Monoclinic BiTaCl8 from first principles

BiTaCl8 was derived from SbTaCl8 (P2; itself made from HfCl4 by substitution) by replacing Sb by Bi.

Structure relaxed by PBE+D3(BJ) in the program VASP. Also run on that structure: the hybrid HSE06@PBE (GPAW). Relaxed separately: the machine-learned potential PET-OMat-S+D3(BJ).

Computing times, on virtual CPUs of a shared server
Method | k-points | One run
PBE+D3(BJ) (VASP) | 4×4×5 | not given
r2SCAN (GPAW) | 4×4×5 | 4.6 min on 6 CPUs
HSE06@PBE (GPAW) | 3×2×3 | 1.8 min on 4 CPUs
PET-OMat-S+D3(BJ) | n/a | under 1 s on 1 CPU
One run is the wall time to compute the 10-atom cell from scratch, at fixed geometry with those k-points, plus any analysis of its bands, orbitals and charges, which differs between methods.

The HSE06@PBE k-mesh misses a band edge, which was reached by a step of 0.20 eV along the PBE+D3(BJ) bands. Spin-orbit coupling is left out of the properties listed below, though the crystal holds Bi. In PBE+D3(BJ), the conduction edge lies off the points of symmetry and was only roughly located, which at times puts the electron mass 10% or more off.

Property | PBE+D3(BJ) | HSE06@PBE | PET-OMat-S+D3(BJ)
Band gap (eV) | 2.31 | 3.47 | n/a
Formation energy (eV/atom) | −1.277 | n/a | −1.468
Volume per atom (Å³) | 29.26 | n/a | 29.20
Bulk modulus (GPa) | 10 | n/a | 10
Harmonic-mean electron mass (m_e) | 2.394 | n/a | n/a

In PBE+D3(BJ) the gap is nearly direct; the valence edge is mainly Cl p; the conduction edge is mainly Ta d.

At 0 K, PBE+D3(BJ) finds no imaginary vibration at the zone centre.

The crystal is monoclinic (P2). Its primitive cell in POSCAR format:
BiTaCl8
1.0
6.5057 0 0.032
0 7.6304 0
-2.0792 0 5.8847
Cl Bi Ta
8 1 1
Direct
0.2201 0.6344 0.2666
0.7799 0.6344 0.7334
0.7722 0.8555 0.265
0.2278 0.8555 0.735
0.7282 0.1081 0.7773
0.2718 0.1081 0.2227
0.7862 0.4128 0.2659
0.2138 0.4128 0.7341
0.5 0.3194 0.5
0 0.6593 0.5